Tetragonal Sr4Cd5La from first principles

Sr4Cd5La was built from Sr4Mg5La (P4/mmm) by replacing Mg by Cd.

Structure relaxed by r2SCAN in our DFT code. Relaxed separately: the hybrid HSE06 (our DFT code), PBEsol (our DFT code) and the machine-learned potential MACE-MPA-0.

Computing times, on virtual CPUs of a shared Intel Xeon server
Method | k-points | One run
r2SCAN (our DFT code) | 8×8×2 | 2.1 min on 1 CPU
r2SCAN (VASP) | 8×8×2 | not given
PBEsol (our DFT code) | 8×8×2 | 91 s on 1 CPU
r2SCAN+rVV10 (our DFT code) | 8×8×2 | 95 s on 1 CPU
HSE06 (our DFT code) | 8×8×2 | 95 s on 8 CPUs
MACE-MPA-0 | n/a | under 1 s on 1 CPU
One run is the wall time to compute the 10-atom cell from scratch, at fixed geometry with those k-points, plus any analysis of its bands, orbitals and charges, which differs between methods.

HSE06 tends to make a metal's bands too wide and its moments too large, so a GGA is often nearer to measurement. The density of states is a broadened average over interpolated bands, and can be 20% or more from the value at the Fermi level itself.

The crystal is tetragonal (P4/mmm). Its primitive cell in extended XYZ format, in Å:
10
Lattice="4.0076 0 0 0 4.0076 0 0 0 20.1582" pbc="T T T"
Cd 2.004 2.004 10.079
Cd 2.004 2.004 1.863
Cd 2.004 2.004 18.295
Cd 2.004 2.004 6.013
Cd 2.004 2.004 14.145
Sr 0 0 3.955
Sr 0 0 16.203
Sr 0 0 8.032
Sr 0 0 12.126
La 0 0 0

At 0 K, PBEsol finds no imaginary vibration at the zone centre.

Formation energy (eV/atom): r2SCAN gives −0.350, HSE06 gives −0.317, PBEsol gives −0.311, MACE-MPA-0 gives −0.335
Volume per atom (Å³): r2SCAN gives 32.38, HSE06 gives 33.24, PBEsol gives 30.85, MACE-MPA-0 gives 33.09
Bulk modulus (GPa): PBEsol gives 32, MACE-MPA-0 gives 27
Density of states at E_F (states/eV per atom): r2SCAN gives 0.77, HSE06 gives 0.73, PBEsol gives 0.76
Shear modulus (GPa): PBEsol gives 18, MACE-MPA-0 gives 17
Debye temperature from elasticity (K): PBEsol gives 190, MACE-MPA-0 gives 186
Highest phonon at Γ (cm⁻¹): PBEsol gives 112, MACE-MPA-0 gives 98

It has no band gap in r2SCAN. It has none in HSE06 either.